Crystal record: Cu4CdAl (C2/m)

Cu4CdAl was modelled from Cu4ZnAl (C2/m) by replacing Zn by Cd.

How was it computed?
We optimised the atoms and lattice with plane-wave PBEsol in our DFT code, keeping the symmetry. For comparison we relaxed it with the hybrid HSE06 (our DFT code) and the machine-learned potential PET-OMAD-S.

Computing times, on virtual CPUs of a shared AMD EPYC server
Method | k-points | One run
PBEsol (our DFT code) | 13×13×8 | 1.8 min on 1 CPU
MVS (VASP) | 13×13×8 | not given
r2SCAN (our DFT code) | 13×13×8 | 98 s on 1 CPU
HSE06 (our DFT code) | 11×11×7 | 74 s on 8 CPUs
PET-OMAD-S | n/a | under 1 s on 1 CPU
One run is the wall time to compute the 6-atom cell from scratch, at fixed geometry with those k-points, plus any analysis of its bands, orbitals and charges, which differs between methods.

The cell's proportions changed by 46% as it relaxed. PBEsol: This metal's shear constants change too much with the k-mesh or smearing to give. HSE06 tends to make a metal's bands too wide and its moments too large, so a GGA is often nearer to measurement. The density of states is a broadened average over interpolated bands, and can be 20% or more from the value at the Fermi level itself.

Where are the atoms?
The crystal is monoclinic (C2/m). Its primitive cell in extended XYZ format, in Å:
6
Lattice="4.5088 -1.4384 -0.1637 4.5088 1.4384 -0.1637 -2.1128 0 6.1588" pbc="T T T"
Al -1.056 0 3.079
Cu 1.62 0 3.885
Cu 5.285 0 1.946
Cu 2.536 0 1.004
Cu 4.368 0 4.828
Cd 0 0 0

What does the calculation predict?
Property | Method and value
Formation energy (eV/atom) | PBEsol gives −0.065, HSE06 gives −0.094, PET-OMAD-S gives −0.072
Volume per atom (Å³) | PBEsol gives 13.15, HSE06 gives 13.78, PET-OMAD-S gives 13.15
Bulk modulus (GPa) | PBEsol gives 134, PET-OMAD-S gives 122
Density of states at E_F (states/eV per atom) | PBEsol gives 0.26, HSE06 gives 0.22
Highest phonon at Γ (cm⁻¹) | PBEsol gives 297, PET-OMAD-S gives 293

It has no band gap in PBEsol. It has none in HSE06 either. Local-orbital vdW-DF in the program SIESTA has no result, as its relaxation didn't settle in 14 steps.

What is known of its stability?
At 0 K, PBEsol finds no imaginary vibration at the zone centre, though PET-OMAD-S finds a vibration that is very soft or unstable.